SrSnS2 (Cm)

This crystal was derived from SrSnSe2 (Cm) by replacing Se by S.

We optimised the atoms and lattice with plane-wave HSE06 in our DFT code, keeping the symmetry. For comparison we relaxed it with r2SCAN (our DFT code) and the machine-learned potential PET-MAD-S 1.6.

Computing times, on virtual CPUs of a shared AMD EPYC server
Method | k-points | One run
HSE06 (our DFT code) | 6×6×4 | 68 s on 2 CPUs
HSE06 (VASP) | 4×4×3 | not given
r2SCAN (our DFT code) | 6×6×4 | 29 s on 1 CPU
mBJ (VASP) | 6×6×4 | not given
TASK (VASP) | 6×6×4 | not given
Hartree-Fock (VASP) | 4×4×3 | not given
PET-MAD-S 1.6 | n/a | under 1 s on 1 CPU
One run is the wall time to compute the 4-atom cell from scratch, at fixed geometry with those k-points, plus any analysis of its bands, orbitals and charges, which differs between methods. Semilocal runs correct the energies, forces and stresses of HSE06 (VASP) for a coarse k-mesh, and a single run's time leaves them out.

The formation energy's elemental references include the S8 molecule.

data_SrSnS2
_symmetry_space_group_name_H-M 'Cm'
_symmetry_Int_Tables_number 8
_cell_length_a 6.001
_cell_length_b 5.948
_cell_length_c 6.022
_cell_angle_alpha 90
_cell_angle_beta 91.73
_cell_angle_gamma 90
loop_
_atom_site_label
_atom_site_fract_x
_atom_site_fract_y
_atom_site_fract_z
S1 0.0419 0 0.4891
S2 0.4886 0 0.0413
Sr1 0.9905 0 0.9936
Sn1 0.4817 0 0.475

Property | Method and value
Band gap (eV) | HSE06 gives 0.88, r2SCAN gives 0.70
Formation energy (eV/atom) | HSE06 gives −1.371, r2SCAN gives −1.475, PET-MAD-S 1.6 gives −1.486
Volume per atom (Å³) | HSE06 gives 26.86, r2SCAN gives 26.87, PET-MAD-S 1.6 gives 26.87
Harmonic-mean electron mass (m_e) | r2SCAN gives 0.188
Harmonic-mean hole mass (m_e) | r2SCAN gives 0.16

In HSE06 the gap is direct. Hartree-Fock typically makes a semiconductor's gap 5.9 eV too wide. Hartree-Fock in the program VASP disagrees on the band gap, giving 5.42 eV. LDA in the program GPAW disagrees on the band gap, giving 0.21 eV. The cohesive energies that follow leave out zero-point motion and spin-orbit coupling. Auxiliary-field quantum Monte Carlo (AFQMC, in our DFT code with VASP) gives a cohesive energy of 4.26 ± 0.05 eV/atom at the HSE06 geometry, while PBEsol gives 4.35, r2SCAN gives 4.19, Hartree-Fock gives 2.63 and the RPA on Hartree-Fock's orbitals gives 3.92.

At 0 K, PBEsol in our DFT code finds it unstable, with imaginary vibration at the zone centre (down to 34i cm⁻¹).